Relaxed structures: ZrTaB2

One point defect at a time was put into ZrTaB2: Ta vacancy; Zr-on-Ta antisite; Ta interstitial. The perfect cell has 28 atoms. Its lattice was held, and the atoms relaxed.

A neutral Ta vacancy in ZrTaB2 (R-3m), 28-atom cell, relaxed in PBE (VASP):
{"group": "R-3", "cell": {"a": 8.848, "c": 16.506}, "sites": [["B", "6c", 0, 0, 0.2539], ["B", "18f", 0.0447, 0.2289, 0.9277], ["B", "18f", 0.0481, 0.239, 0.411], ["Ta", "18f", 0.0466, 0.2354, 0.6669], ["Zr", "3b", 0, 0, 0.5], ["Zr", "18f", 0.0457, 0.2385, 0.1664]]}

A neutral Zr-on-Ta antisite in ZrTaB2 (R-3m), 28-atom cell, relaxed in PBE (VASP):
{"group": "R-3", "cell": {"a": 8.848, "c": 16.506}, "sites": [["B", "6c", 0, 0, 0.255], ["B", "18f", 0.0466, 0.2378, 0.4108], ["B", "18f", 0.0493, 0.2453, 0.9208], ["Ta", "18f", 0.0465, 0.2367, 0.6668], ["Zr", "3a", 0, 0, 0], ["Zr", "3b", 0, 0, 0.5], ["Zr", "18f", 0.0497, 0.2387, 0.1662]]}

A neutral Ta interstitial in ZrTaB2 (R-3m), 28-atom cell, relaxed in PBE (VASP):
29
Lattice="3.3442 3.8615 5.502 1.6721 -4.8269 5.502 5.0162 -0.9654 -5.502" pbc="T T T"
B 5.057 -1.01 -1.36
Ta 4.999 -2.969 -0.075
Ta 3.358 -0.054 -0.112
Ta 6.71 -0.406 0
B 6.786 1.905 0.484
B 5.331 0.962 0.92
B 8.24 1.078 1.048
B 5.003 -4.979 1.134
B 3.331 -1.983 1.198
B 6.72 -2.078 1.3
B 1.888 1.093 1.4
Ta 3.903 1.63 2.235
Zr 8.329 -0.742 2.582
Zr 3.297 -3.911 2.672
Zr 6.508 -3.949 2.677
Zr 1.707 -0.951 2.667
Zr 5.027 -1.039 2.65
Zr 6.725 1.946 2.808
Zr 2.366 2.609 3.713
B 3.365 0.115 4.023
B 1.667 -2.923 4.134
B 4.987 -2.938 4.111
B 6.668 0.01 4.106
B 4.86 2.859 4.083
Ta 6.555 -1.817 5.345
Ta 3.407 -1.929 5.429
Ta 4.998 0.959 5.401
Ta 1.991 -4.56 5.653
B 5 -1.06 6.804
